Relaxed structures: CdHgZn2S4

In CdHgZn2S4, one Cd atom in 4 was replaced by Al, Cu or Ga. All runs used one cell of 32 atoms, in which the atoms and the lattice relaxed.

CdHgZn2S4 (Pm), relaxed in r2SCAN:
{"group": "Pm", "cell": {"a": 6.867, "b": 3.971, "c": 6.978, "beta": 109.1}, "sites": [["Cd", "1b", 0.5019, 0.5, 0.0033], ["Hg", "1a", 0.0053, 0, 0.0146], ["S", "1a", 0.1317, 0, 0.3963], ["S", "1a", 0.6163, 0, 0.85], ["S", "1b", 0.1174, 0.5, 0.8502], ["S", "1b", 0.6289, 0.5, 0.388], ["Zn", "1a", 0.5018, 0, 0.4985], ["Zn", "1b", 0.9968, 0.5, 0.4991]]}

Al substituting for Cd in CdHgZn2S4 (Pm), 1 in 4, relaxed in r2SCAN:
32
Lattice="4.6881 0 6.4892 -2.2883 7.9398 6.4499 -2.2883 -7.9398 6.4499" pbc="T T T"
S 0.022 0.153 2.537
Zn 2.298 0.045 3.262
Al -1.095 1.985 3.253
S -0.964 1.985 5.511
S 2.159 -0.023 5.641
S -0.975 -2.023 5.703
Hg 4.565 0.028 6.393
Zn 1.241 1.985 6.449
Zn 1.183 -2.026 6.512
S 1.121 -5.955 8.893
S 1.108 -2.044 8.893
S -2.041 0.016 8.894
S 1.379 1.985 8.945
S -2.041 3.954 8.894
S 1.108 6.014 8.893
S -2.267 -4.123 8.987
Zn 0.01 -4.015 9.712
Cd 3.538 -2.032 9.692
Zn 0.131 -0.029 9.721
Cd -3.421 1.985 9.651
Zn 0.131 3.998 9.721
S -0.129 -3.947 12.091
S -0.078 0.014 12.085
S -0.078 3.956 12.085
S -3.263 -1.947 12.153
S -3.25 1.985 12.151
Hg 2.277 -3.998 12.843
Hg 2.317 -0.025 12.852
Hg 2.317 3.995 12.852
Zn -1.105 -1.944 12.962
Zn -1.088 1.985 12.955
Cd 1.25 -1.937 16.142

Al substituting for Cd in CdHgZn2S4 (Pm), 1 in 4, relaxed in PBEsol:
32
Lattice="4.6341 0 6.4486 -2.2731 7.8896 6.4176 -2.2731 -7.8896 6.4176" pbc="T T T"
S 0.021 0.137 2.526
Zn 2.286 0.042 3.244
Al -1.102 1.972 3.234
S -0.964 1.972 5.497
S 2.149 -0.023 5.607
S -0.981 -2.012 5.669
Hg 4.527 0.029 6.389
Zn 1.234 1.972 6.415
Zn 1.174 -2.011 6.469
S 1.096 -5.917 8.833
S 1.081 -2.026 8.834
S -2.05 0.015 8.843
S -2.05 3.929 8.843
S 1.081 5.971 8.834
S -2.252 -4.081 8.943
S 1.324 1.972 8.881
Cd 3.479 -2.022 9.637
Zn 0.013 -3.987 9.662
Zn 0.116 -0.025 9.663
Zn 0.116 3.97 9.663
S -0.124 -3.921 12.024
S -0.085 0.014 12.014
S -0.085 3.931 12.014
S -3.254 -1.933 12.087
S -3.243 1.972 12.082
Hg 2.254 -3.973 12.806
Hg 2.29 -0.021 12.785
Hg 2.29 3.966 12.785
Zn -1.099 -1.934 12.887
Zn -1.086 1.972 12.881
Cd 1.226 1.972 16.049
Cd 1.206 -1.923 16.055

Cu substituting for Cd in CdHgZn2S4 (Pm), 1 in 4, spin-polarized, relaxed in r2SCAN:
32
Lattice="4.6727 0 6.4748 -2.2322 7.9173 6.4007 -2.2322 -7.9173 6.4007" pbc="T T T"
S 0.04 0.111 2.613
Zn 2.282 0.014 3.241
Cu -1.103 1.979 3.204
S -0.876 1.979 5.44
S 2.227 -0.014 5.623
S -0.954 -2.041 5.67
Zn 1.221 -2.004 6.452
Zn 1.235 1.979 6.472
Hg 4.556 0.025 6.582
S 1.128 -5.938 8.82
S 1.137 -2.014 8.819
S -2.01 0.034 8.806
S 1.341 1.979 8.836
S -2.01 3.925 8.806
S 1.137 5.973 8.819
S -2.192 -4.069 9.014
Zn 0.049 -3.973 9.642
Cd 3.536 -2.034 9.641
Zn 0.185 0.045 9.592
Zn 0.185 3.914 9.592
S -0.005 -3.944 12.024
S 0.016 0.015 11.979
S 0.016 3.943 11.979
S -3.186 -1.917 12.07
S -3.192 1.979 12.074
Hg 2.411 0.039 12.752
Zn -1.013 1.979 12.845
Hg 2.411 3.92 12.752
Zn -1.011 -1.954 12.852
Hg 2.324 -3.983 12.982
Cd 1.303 -1.925 16.042
Cd 1.283 1.979 16.059

Cu substituting for Cd in CdHgZn2S4 (Pm), 1 in 4, spin-polarized, relaxed in PBEsol (doubtful):
32
Lattice="4.6049 0 6.408 -2.2595 7.8224 6.3777 -2.2595 -7.8224 6.3777" pbc="T T T"
S 0.034 0.153 2.56
Zn 2.254 0.014 3.201
S -0.933 1.956 5.405
S -0.987 -1.992 5.632
S 2.18 -0.006 5.572
Zn 1.182 -1.972 6.407
Zn 1.164 1.956 6.434
Hg 4.509 0.01 6.489
S 1.075 -5.867 8.758
S 1.075 -1.98 8.761
S -2.074 0.007 8.796
S 1.266 1.956 8.794
S -2.074 3.905 8.796
S 1.075 5.892 8.761
S -2.225 -4.064 8.937
Zn -0.006 -3.925 9.579
Cd 3.457 -1.951 9.558
Zn 0.12 0.046 9.554
Cu 3.444 1.956 9.58
Zn 0.12 3.865 9.554
S -0.08 -3.905 11.95
S -0.052 0.01 11.922
S -0.052 3.902 11.922
S -3.247 -1.919 12.009
S -3.248 1.956 12.014
Hg 2.328 0.062 12.706
Hg 2.328 3.849 12.706
Zn -1.078 -1.939 12.785
Zn -1.077 1.956 12.778
Hg 2.25 -3.921 12.867
Cd 1.197 -1.961 15.936
Cd 1.18 1.956 15.953

Ga substituting for Cd in CdHgZn2S4 (Pm), 1 in 4, relaxed in r2SCAN:
32
Lattice="4.6891 0 6.5007 -2.2884 7.9404 6.4611 -2.2884 -7.9404 6.4611" pbc="T T T"
S 0.043 0.133 2.525
Zn 2.31 0.038 3.262
Ga -1.094 1.985 3.262
S 2.174 -0.016 5.645
S -0.969 1.985 5.555
S -0.975 -2.009 5.711
Hg 4.575 0.019 6.408
Zn 1.187 -2.016 6.518
Zn 1.237 1.985 6.475
S 1.124 -5.955 8.902
S 1.109 -2.033 8.901
S -2.054 0.012 8.919
S -2.054 3.958 8.919
S 1.109 6.003 8.901
S -2.245 -4.103 8.986
S 1.342 1.985 8.95
Zn 0.022 -4.009 9.723
Cd 3.532 -2.022 9.711
Zn 0.124 -0.02 9.733
Zn 0.124 3.991 9.733
S -0.114 -3.954 12.106
S -0.078 0.011 12.104
S -0.078 3.959 12.104
S -3.263 -1.961 12.172
S -3.253 1.985 12.171
Hg 2.287 -3.989 12.869
Hg 2.311 -0.019 12.891
Hg 2.311 3.989 12.891
Zn -1.101 -1.954 12.979
Zn -1.089 1.985 12.975
Cd 1.244 -1.948 16.172
Cd 1.263 1.985 16.171

Ga substituting for Cd in CdHgZn2S4 (Pm), 1 in 4, relaxed in PBEsol:
32
Lattice="4.6347 0 6.4584 -2.2737 7.8863 6.4276 -2.2737 -7.8863 6.4276" pbc="T T T"
S 0.044 0.118 2.514
Zn 2.298 0.034 3.242
Ga -1.102 1.972 3.244
S -0.97 1.972 5.539
S 2.162 -0.016 5.608
S -0.981 -1.997 5.676
Hg 4.535 0.02 6.401
Zn 1.225 1.972 6.44
Zn 1.177 -1.998 6.473
S 1.098 -5.915 8.84
S 1.082 -2.012 8.839
S 1.082 5.956 8.839
S -2.23 -4.061 8.942
S -2.065 0.011 8.869
S 1.288 1.972 8.883
S -2.065 3.932 8.869
Zn 0.024 -3.977 9.67
Cd 3.474 -2.008 9.655
Zn 0.108 -0.016 9.673
Zn 0.108 3.959 9.673
S -0.112 -3.927 12.035
S -0.084 0.01 12.031
S -0.084 3.933 12.031
S -3.255 -1.946 12.104
S -3.246 1.972 12.1
Hg 2.261 -3.963 12.828
Hg 2.284 -0.015 12.824
Hg 2.284 3.958 12.824
Zn -1.096 -1.945 12.9
Zn -1.087 1.972 12.896
Cd 1.2 -1.935 16.082
Cd 1.219 1.972 16.078
